Relaxed structures: Hf2SnSe6

In Hf2SnSe6, every Se atom was replaced by S or Te. Each began in the structure of Hf2SnSe6, and the atoms and the lattice relaxed within its symmetry.

Hf2SnSe6 (P-3m1), relaxed in PBE+D3(BJ) (VASP):
{"group": "P-3m1", "cell": {"a": 3.753, "c": 18.267}, "sites": [["Hf", "2c", 0, 0, 0.1657], ["Se", "2d", "1/3", "2/3", 0.2516], ["Se", "2d", "1/3", "2/3", 0.5887], ["Se", "2d", "1/3", "2/3", 0.9201], ["Sn", "1b", 0, 0, 0.5]]}

Hf2SnS6 (P-3m1), relaxed in PBE+D3(BJ) (VASP):
{"group": "P-3m1", "cell": {"a": 3.62, "c": 17.335}, "sites": [["Hf", "2c", 0, 0, 0.1656], ["S", "2d", "1/3", "2/3", 0.249], ["S", "2d", "1/3", "2/3", 0.5861], ["S", "2d", "1/3", "2/3", 0.9177], ["Sn", "1b", 0, 0, 0.5]]}

Hf2SnTe6 (P-3m1), relaxed in PBE+D3(BJ) (VASP):
{"group": "P-3m1", "cell": {"a": 3.958, "c": 19.672}, "sites": [["Hf", "2c", 0, 0, 0.1652], ["Sn", "1b", 0, 0, 0.5], ["Te", "2d", "1/3", "2/3", 0.2546], ["Te", "2d", "1/3", "2/3", 0.5929], ["Te", "2d", "1/3", "2/3", 0.9242]]}

Hf2SnS6 (P-3m1), held on the lattice of Hf2SnSe6, relaxed in PBE+D3(BJ) (VASP):
{"group": "P-3m1", "cell": {"a": 3.753, "c": 18.267}, "sites": [["Hf", "2c", 0, 0, 0.1648], ["S", "2d", "1/3", "2/3", 0.2409], ["S", "2d", "1/3", "2/3", 0.5798], ["S", "2d", "1/3", "2/3", 0.9113], ["Sn", "1b", 0, 0, 0.5]]}
